Nb4CoPt3Ge4 (Pm)

This crystal was derived from NbCoGe (Pnma) by replacing 75% of the Co by Pt in an ordered pattern.

Method
VASP relaxed the cell in r2SCAN, with PBE PAW potentials (Co, Ge_d, Nb_sv, Pt), a 500 eV cutoff, Gaussian smearing of 0.1 eV. A copy was also relaxed with PBEsol (VASP) and the machine-learned potential SevenNet-l3i5.

Computing times, on virtual CPUs of a shared Intel Xeon server
Method | k-points | One run
r2SCAN (VASP) | 5×8×5 | not given
r2SCAN (GPAW) | 5×8×5 | 12 min on 8 CPUs
PBEsol (VASP) | 5×8×5 | not given
SevenNet-l3i5 | n/a | 1.1 s on 1 CPU
One run is the wall time to compute the 12-atom cell from scratch, at fixed geometry with those k-points, plus any analysis of its bands, orbitals and charges, which differs between methods.

The properties listed below are for a state with no moment on Co. The density of states is a broadened average over interpolated bands, and can be 20% or more from the value at the Fermi level itself.

Structure
data_Nb4CoPt3Ge4
_symmetry_space_group_name_H-M 'Pm'
_symmetry_Int_Tables_number 6
_cell_length_a 6.484
_cell_length_b 3.849
_cell_length_c 7.443
_cell_angle_alpha 90
_cell_angle_beta 90.37
_cell_angle_gamma 90
loop_
_atom_site_label
_atom_site_fract_x
_atom_site_fract_y
_atom_site_fract_z
Pt1 0.6457 0.5 0.939
Co1 0.3552 0 0.0543
Pt2 0.851 0 0.4391
Pt3 0.1553 0.5 0.5663
Ge1 0.7624 0.5 0.628
Ge2 0.2399 0 0.3543
Ge3 0.7253 0 0.1284
Ge4 0.2678 0.5 0.8878
Nb1 0.5236 0.5 0.3277
Nb2 0.4659 0 0.6703
Nb3 0.9768 0 0.8378
Nb4 0.031 0.5 0.1669

Properties
Property | Method and value
Formation energy (eV/atom) | r2SCAN gives −0.553, PBEsol gives −0.585, SevenNet-l3i5 gives −0.536
Volume per atom (Å³) | r2SCAN gives 15.48, PBEsol gives 15.23, SevenNet-l3i5 gives 15.87
Bulk modulus (GPa) | SevenNet-l3i5 gives 191
Density of states within 0.4 eV of E_F (states/eV per atom) | r2SCAN gives 0.57, PBEsol gives 0.63

It has no band gap in r2SCAN, and the states at the Fermi level are mainly Nb d and Co d.

Stability
At 0 K, SevenNet-l3i5 finds no imaginary vibration in a supercell of 48 atoms.